Relaxed structures: Ta2W2Mo

Films of Ta2W2Mo with (010) faces were cut to different thicknesses. Each has the bulk's composition, and bare surfaces. Indices refer to the conventional cell of the ordered crystal (Fmm2). The in-plane lattice was held at the bulk's, and all atoms relaxed.

The (010) surface of Ta2W2Mo (Fmm2), 4.6 Å film, relaxed in PBEsol (VASP):
10
Lattice="11.3781 0.0001 0 -0.4432 3.1447 0 0 0 15.2816" pbc="T T F"
Ta 6.666 0.94 6.492
Ta 8.743 2.836 6.489
Mo 11.132 1.569 6.639
W 4.253 2.203 6.622
W 2.232 0.315 6.653
W 2.01 1.887 8.628
Mo 10.911 3.141 8.642
W 4.475 0.631 8.66
Ta 8.964 1.263 8.793
Ta 6.444 2.512 8.789

The (010) surface of Ta2W2Mo (Fmm2), 6.8 Å film, relaxed in PBEsol (VASP):
15
Lattice="11.3781 0.0001 0 -0.4432 3.1447 0 0 0 17.5633" pbc="T T F"
Ta 6.628 0.934 6.475
Ta 8.795 2.843 6.472
W 2.217 0.313 6.628
Mo -0.164 1.581 6.606
W 4.172 2.192 6.616
Mo 0.017 0.002 8.782
W 4.436 0.625 8.782
Ta 8.965 1.264 8.782
W 1.995 1.885 8.782
Ta 6.456 2.514 8.782
W 2.217 0.313 10.935
W 4.172 2.192 10.948
Mo -0.164 1.581 10.958
Ta 6.628 0.934 11.088
Ta 8.795 2.843 11.091

The (010) surface of Ta2W2Mo (Fmm2), 9.1 Å film, relaxed in PBEsol (VASP):
20
Lattice="11.3781 0.0001 0 -0.4432 3.1447 0 0 0 19.8449" pbc="T T F"
Ta 6.607 0.931 6.469
Ta 8.806 2.845 6.473
W 2.225 0.314 6.638
Mo -0.155 1.582 6.613
W 4.163 2.19 6.62
Mo 0.037 0.005 8.783
W 4.42 0.623 8.79
Ta 8.973 1.265 8.755
W 1.998 1.885 8.807
Ta 6.444 2.512 8.755
W 2.22 0.313 11.038
Ta 6.666 0.94 11.09
Mo -0.185 1.578 11.062
W 4.198 2.195 11.055
Ta 8.752 2.837 11.09
Mo 0.066 0.009 13.232
W 4.384 0.618 13.225
W 2.003 1.886 13.207
Ta 9.027 1.272 13.372
Ta 6.386 2.504 13.376
